Relaxed structures: Y2Sc2AlInN6

Biaxial strain was applied to Y2Sc2AlInN6 in the (001) plane. Positive strain is tensile. Indices refer to the conventional cell of the ordered crystal (P2/m). The atoms and the rest of the lattice relaxed, so that the only stress is the imposed one.

Y2Sc2AlInN6 (P2/m), unstable to distortion according to a learned potential, relaxed in r2SCAN (VASP):
{"group": "P2/m", "cell": {"a": 5.677, "b": 3.296, "c": 7.912, "beta": 90.28}, "sites": [["Al", "1a", 0, 0, 0], ["In", "1e", 0.5, 0.5, 0], ["N", "1c", 0, 0, 0.5], ["N", "1h", 0.5, 0.5, 0.5], ["N", "2m", 0.3187, 0, 0.1527], ["N", "2n", 0.1648, 0.5, 0.8421], ["Sc", "2m", 0.3294, 0, 0.6723], ["Y", "2n", 0.1673, 0.5, 0.3242]]}

Y2Sc2AlInN6 (P2/m), -1.5% biaxial strain in the (001) plane, relaxed in r2SCAN (VASP):
{"group": "P2/m", "cell": {"a": 5.591, "b": 3.246, "c": 7.968, "beta": 90.21}, "sites": [["Al", "1a", 0, 0, 0], ["In", "1e", 0.5, 0.5, 0], ["N", "1c", 0, 0, 0.5], ["N", "1h", 0.5, 0.5, 0.5], ["N", "2m", 0.3207, 0, 0.1535], ["N", "2n", 0.1636, 0.5, 0.8436], ["Sc", "2m", 0.3304, 0, 0.6726], ["Y", "2n", 0.1673, 0.5, 0.3246]]}

Y2Sc2AlInN6 (P2/m), -1.5% biaxial strain in the (001) plane, relaxed in PBEsol (VASP):
{"group": "P2/m", "cell": {"a": 5.567, "b": 3.228, "c": 7.912, "beta": 90.15}, "sites": [["Al", "1a", 0, 0, 0], ["In", "1e", 0.5, 0.5, 0], ["N", "1c", 0, 0, 0.5], ["N", "1h", 0.5, 0.5, 0.5], ["N", "2m", 0.3223, 0, 0.1552], ["N", "2n", 0.1629, 0.5, 0.8431], ["Sc", "2m", 0.3307, 0, 0.6726], ["Y", "2n", 0.1676, 0.5, 0.3249]]}

Y2Sc2AlInN6 (P2/m), -3% biaxial strain in the (001) plane, relaxed in r2SCAN (VASP):
{"group": "P2/m", "cell": {"a": 5.506, "b": 3.197, "c": 8.025, "beta": 90.14}, "sites": [["Al", "1a", 0, 0, 0], ["In", "1e", 0.5, 0.5, 0], ["N", "1c", 0, 0, 0.5], ["N", "1h", 0.5, 0.5, 0.5], ["N", "2m", 0.3219, 0, 0.154], ["N", "2n", 0.1626, 0.5, 0.8448], ["Sc", "2m", 0.3309, 0, 0.6728], ["Y", "2n", 0.1673, 0.5, 0.3249]]}

Y2Sc2AlInN6 (P2/m), -3% biaxial strain in the (001) plane, relaxed in PBEsol (VASP):
{"group": "P2/m", "cell": {"a": 5.482, "b": 3.179, "c": 7.975, "beta": 90.1}, "sites": [["Al", "1a", 0, 0, 0], ["In", "1e", 0.5, 0.5, 0], ["N", "1c", 0, 0, 0.5], ["N", "1h", 0.5, 0.5, 0.5], ["N", "2m", 0.3232, 0, 0.1555], ["N", "2n", 0.1621, 0.5, 0.8441], ["Sc", "2m", 0.3311, 0, 0.6727], ["Y", "2n", 0.1676, 0.5, 0.3252]]}

Y2Sc2AlInN6 (P2/m), -4.5% biaxial strain in the (001) plane, relaxed in r2SCAN (VASP):
{"group": "P2/m", "cell": {"a": 5.421, "b": 3.148, "c": 8.085, "beta": 90.09}, "sites": [["Al", "1a", 0, 0, 0], ["In", "1e", 0.5, 0.5, 0], ["N", "1c", 0, 0, 0.5], ["N", "1h", 0.5, 0.5, 0.5], ["N", "2m", 0.3228, 0, 0.1544], ["N", "2n", 0.1617, 0.5, 0.8458], ["Sc", "2m", 0.3312, 0, 0.673], ["Y", "2n", 0.1674, 0.5, 0.3251]]}

Y2Sc2AlInN6 (P2/m), -4.5% biaxial strain in the (001) plane, relaxed in PBEsol (VASP):
{"group": "P2/m", "cell": {"a": 5.397, "b": 3.13, "c": 8.038, "beta": 90.06}, "sites": [["Al", "1a", 0, 0, 0], ["In", "1e", 0.5, 0.5, 0], ["N", "1c", 0, 0, 0.5], ["N", "1h", 0.5, 0.5, 0.5], ["N", "2m", 0.3239, 0, 0.1558], ["N", "2n", 0.1613, 0.5, 0.8451], ["Sc", "2m", 0.3314, 0, 0.6728], ["Y", "2n", 0.1676, 0.5, 0.3254]]}

Y2Sc2AlInN6 (P2/m), -4.5% biaxial strain in the (001) plane, other dimensions held, relaxed in r2SCAN (VASP):
{"group": "P2/m", "cell": {"a": 5.421, "b": 3.148, "c": 7.912, "beta": 90.27}, "sites": [["Al", "1a", 0, 0, 0], ["In", "1e", 0.5, 0.5, 0], ["N", "1c", 0, 0, 0.5], ["N", "1h", 0.5, 0.5, 0.5], ["N", "2m", 0.3223, 0, 0.1541], ["N", "2n", 0.1618, 0.5, 0.846], ["Sc", "2m", 0.3318, 0, 0.6737], ["Y", "2n", 0.1671, 0.5, 0.3251]]}

Y2Sc2AlInN6 (P2/m), -4.5% biaxial strain in the (001) plane, other dimensions held, relaxed in PBEsol (VASP):
{"group": "P2/m", "cell": {"a": 5.397, "b": 3.13, "c": 7.851, "beta": 90.2}, "sites": [["Al", "1a", 0, 0, 0], ["In", "1e", 0.5, 0.5, 0], ["N", "1c", 0, 0, 0.5], ["N", "1h", 0.5, 0.5, 0.5], ["N", "2m", 0.3232, 0, 0.1554], ["N", "2n", 0.1614, 0.5, 0.8452], ["Sc", "2m", 0.3318, 0, 0.6736], ["Y", "2n", 0.1674, 0.5, 0.3254]]}
